Mg5HgSSe5 (R3)

This crystal was derived from Cd5HgSSe5 (R3; itself made from CdSe by substitution) by replacing Cd by Mg.

Structure relaxed by HSE06 in the program VASP. Relaxed separately: r2SCAN (VASP) and the machine-learned potential PET-MAD-S 1.6.

Computing times, on virtual CPUs of a shared AMD EPYC server
Method | k-points | One run
HSE06 (VASP) | 3×3×3 | 7.7 min on 8 CPUs
r2SCAN (VASP) | 4×4×4 | 4.1 min on 4 CPUs
MS1 (VASP) | 4×4×4 | 6.8 min on 2 CPUs
M05-2X (VASP) | 2×2×2 | 8.9 min on 1 CPU
PET-MAD-S 1.6 | n/a | under 1 s on 1 CPU
One run is the wall time to compute the 12-atom cell from scratch, at fixed geometry with those k-points, plus any analysis of its bands, orbitals and charges, which differs between methods. Semilocal runs correct the energies, forces and stresses of HSE06 (VASP) for a coarse k-mesh, and a single run's time leaves them out.

Spin-orbit coupling is left out of the properties listed below, though the crystal holds Hg. The formation energy's elemental references include the S8 molecule. The HSE06 k-mesh is coarse, which can put its gap about 0.05 eV off.

Property | HSE06 | r2SCAN | PET-MAD-S 1.6
Band gap (eV) | 2.79 | 2.34 | n/a
Formation energy (eV/atom) | −1.249 | −1.289 | −1.294
Volume per atom (Å³) | 26.11 | 26.07 | 26.25
Bulk modulus (GPa) | n/a | n/a | 48

In HSE06 the gap is direct; the valence edge is mainly Se p; the conduction edge is mainly Se s and Hg s. M05-2X typically makes a semiconductor's gap 2.1 eV too wide. The hybrid M05-2X in the program VASP disagrees on the band gap, giving 5.13 eV.

At 0 K, PET-MAD-S 1.6 finds no imaginary vibration at the zone centre.

The crystal is trigonal (R3). Its primitive cell in POSCAR format:
Mg5HgSSe5
1.0
3.6417 2.1025 6.8212
-3.6417 2.1025 6.8212
0 -4.2051 6.8212
S Se Mg Hg
1 5 5 1
Direct
0.3742 0.3742 0.3742
0.5493 0.2145 0.8646
0.7102 0.7102 0.7102
0.8646 0.5493 0.2145
0.0342 0.0342 0.0342
0.2145 0.8646 0.5493
0.4952 0.4952 0.4952
0.3414 0.0105 0.6543
0.8361 0.8361 0.8361
0.6543 0.3414 0.0105
0.0105 0.6543 0.3414
0.1637 0.1637 0.1637